Relaxed structures: Pt3Cu

The crystal structure of Pt3Cu was changed from Cmmm to Pm-3m or I4/mmm. The composition was held, and the atoms and the lattice relaxed within each structure's symmetry.

Pt3Cu (Cmmm), relaxed in SOGGA (VASP):
{"group": "Cmmm", "cell": {"a": 5.407, "b": 7.667, "c": 2.711}, "sites": [["Cu", "2b", 0, 0.5, 0], ["Pt", "2a", 0, 0, 0], ["Pt", "4f", 0.25, 0.25, 0.5]]}

Pt3Cu (Cmmm), relaxed in rSCAN (VASP):
{"group": "Cmmm", "cell": {"a": 5.456, "b": 7.76, "c": 2.74}, "sites": [["Cu", "2b", 0, 0.5, 0], ["Pt", "2a", 0, 0, 0], ["Pt", "4f", 0.25, 0.25, 0.5]]}

Pt3Cu (Pm-3m), relaxed in r2SCAN (our DFT code):
{"group": "Pm-3m", "cell": {"a": 3.864}, "sites": [["Cu", "1a", 0, 0, 0], ["Pt", "3c", 0, 0.5, 0.5]]}

Pt3Cu (Pm-3m), relaxed in rSCAN (VASP):
{"group": "Pm-3m", "cell": {"a": 3.866}, "sites": [["Cu", "1a", 0, 0, 0], ["Pt", "3c", 0, 0.5, 0.5]]}

Pt3Cu (I4/mmm), relaxed in r2SCAN (our DFT code):
{"group": "I4/mmm", "cell": {"a": 3.868, "c": 7.729}, "sites": [["Cu", "2b", 0, 0, 0.5], ["Pt", "2a", 0, 0, 0], ["Pt", "4d", 0, 0.5, 0.25]]}

Pt3Cu (I4/mmm), relaxed in PBEsol (our DFT code):
{"group": "I4/mmm", "cell": {"a": 3.848, "c": 7.678}, "sites": [["Cu", "2b", 0, 0, 0.5], ["Pt", "2a", 0, 0, 0], ["Pt", "4d", 0, 0.5, 0.25]]}

Pt3Cu (I4/mmm), relaxed in SOGGA (VASP):
{"group": "I4/mmm", "cell": {"a": 3.832, "c": 7.645}, "sites": [["Cu", "2b", 0, 0, 0.5], ["Pt", "2a", 0, 0, 0], ["Pt", "4d", 0, 0.5, 0.25]]}

Pt3Cu (I4/mmm), relaxed in rSCAN (VASP):
{"group": "I4/mmm", "cell": {"a": 3.869, "c": 7.742}, "sites": [["Cu", "2b", 0, 0, 0.5], ["Pt", "2a", 0, 0, 0], ["Pt", "4d", 0, 0.5, 0.25]]}
